Relaxed structures: CoFe

The outermost plane of Fe on both faces of a (010) film of CoFe was replaced by Mn, Mo or W. The film has 12 atoms in its cell. They relaxed, at the in-plane lattice that an earlier step gave it.

A (010) film of CoFe, about 12 Å thick ({110} on the underlying cubic axes), spin-polarized, relaxed in PBEsol (VASP):
12
Lattice="3.9386 0 0 0 2.7789 0 0 0 22.9378" pbc="T T F"
Fe 1.969 0 6.449
Co 0 1.389 6.598
Co 0 0 8.49
Fe 1.969 1.389 8.469
Fe 1.969 0 10.467
Co 0 1.389 10.479
Co 0 0 12.459
Fe 1.969 1.389 12.471
Co 0 1.389 14.448
Fe 1.969 0 14.469
Co 0 0 16.34
Fe 1.969 1.389 16.488

A (010) film of CoFe, about 12 Å thick ({110} on the underlying cubic axes), spin-polarized, relaxed in LDA (SIESTA):
12
Lattice="3.9386 0 0 0 2.7789 0 0 0 22.9378" pbc="T T F"
Fe 1.969 0 6.578
Co 0 1.389 6.688
Co 0 0 8.545
Fe 1.969 1.389 8.536
Fe 1.969 0 10.488
Co 0 1.389 10.499
Co 0 0 12.439
Fe 1.969 1.389 12.45
Fe 1.969 0 14.402
Co 0 1.389 14.393
Co 0 0 16.25
Fe 1.969 1.389 16.36

A (010) film of CoFe, about 12 Å thick ({110} on the underlying cubic axes), with Mn for the outermost Fe, spin-polarized, relaxed in PBEsol (VASP):
12
Lattice="3.9386 0 0 0 2.7789 0 0 0 23.0394" pbc="T T F"
Mn 1.969 0 6.389
Co 0 1.389 6.665
Co 0 0 8.537
Fe 1.969 1.389 8.529
Fe 1.969 0 10.515
Co 0 1.389 10.54
Co 0 0 12.499
Fe 1.969 1.389 12.525
Fe 1.969 0 14.51
Co 0 1.389 14.502
Co 0 0 16.374
Mn 1.969 1.389 16.65

A (010) film of CoFe, about 12 Å thick ({110} on the underlying cubic axes), with Mn for the outermost Fe, spin-polarized, relaxed in LDA (SIESTA):
12
Lattice="3.9386 0 0 0 2.7789 0 0 0 23.0394" pbc="T T F"
Mn 1.969 0 6.553
Co 0 1.389 6.756
Co 0 0 8.596
Fe 1.969 1.389 8.606
Fe 1.969 0 10.532
Co 0 1.389 10.561
Co 0 0 12.479
Fe 1.969 1.389 12.507
Fe 1.969 0 14.434
Co 0 1.389 14.443
Co 0 0 16.283
Mn 1.969 1.389 16.487

A (010) film of CoFe, about 12 Å thick ({110} on the underlying cubic axes), with Mo for the outermost Fe, spin-polarized, relaxed in PBEsol (VASP):
12
Lattice="3.9386 0 0 0 2.7789 0 0 0 23.0394" pbc="T T F"
Mo 1.969 0 6.374
Co 0 1.389 6.617
Fe 1.969 1.389 8.483
Co 0 0 8.59
Fe 1.969 0 10.512
Co 0 1.389 10.528
Co 0 0 12.511
Fe 1.969 1.389 12.528
Co 0 1.389 14.45
Fe 1.969 0 14.557
Co 0 0 16.422
Mo 1.969 1.389 16.666

A (010) film of CoFe, about 12 Å thick ({110} on the underlying cubic axes), with Mo for the outermost Fe, spin-polarized, relaxed in LDA (SIESTA):
12
Lattice="3.9386 0 0 0 2.7789 0 0 0 23.0394" pbc="T T F"
Mo 1.969 0 6.475
Co 0 1.389 6.713
Fe 1.969 1.389 8.541
Co 0 0 8.654
Fe 1.969 0 10.535
Co 0 1.389 10.546
Co 0 0 12.494
Fe 1.969 1.389 12.505
Co 0 1.389 14.385
Fe 1.969 0 14.499
Co 0 0 16.326
Mo 1.969 1.389 16.565

A (010) film of CoFe, about 12 Å thick ({110} on the underlying cubic axes), with W for the outermost Fe, spin-polarized, relaxed in PBEsol (VASP):
12
Lattice="3.9386 0 0 0 2.7789 0 0 0 23.0394" pbc="T T F"
W 1.969 0 6.405
Co 0 1.389 6.57
Fe 1.969 1.389 8.498
Co 0 0 8.576
Fe 1.969 0 10.516
Co 0 1.389 10.524
Co 0 0 12.516
Fe 1.969 1.389 12.523
Fe 1.969 0 14.542
Co 0 1.389 14.464
Co 0 0 16.469
W 1.969 1.389 16.635

A (010) film of CoFe, about 12 Å thick ({110} on the underlying cubic axes), with W for the outermost Fe, spin-polarized, relaxed in LDA (SIESTA):
12
Lattice="3.9386 0 0 0 2.7789 0 0 0 23.0394" pbc="T T F"
W 1.969 0 6.528
Co 0 1.389 6.648
Co 0 0 8.624
Fe 1.969 1.389 8.57
Fe 1.969 0 10.542
Co 0 1.389 10.538
Co 0 0 12.502
Fe 1.969 1.389 12.498
Co 0 1.389 14.416
Fe 1.969 0 14.469
Co 0 0 16.392
W 1.969 1.389 16.512
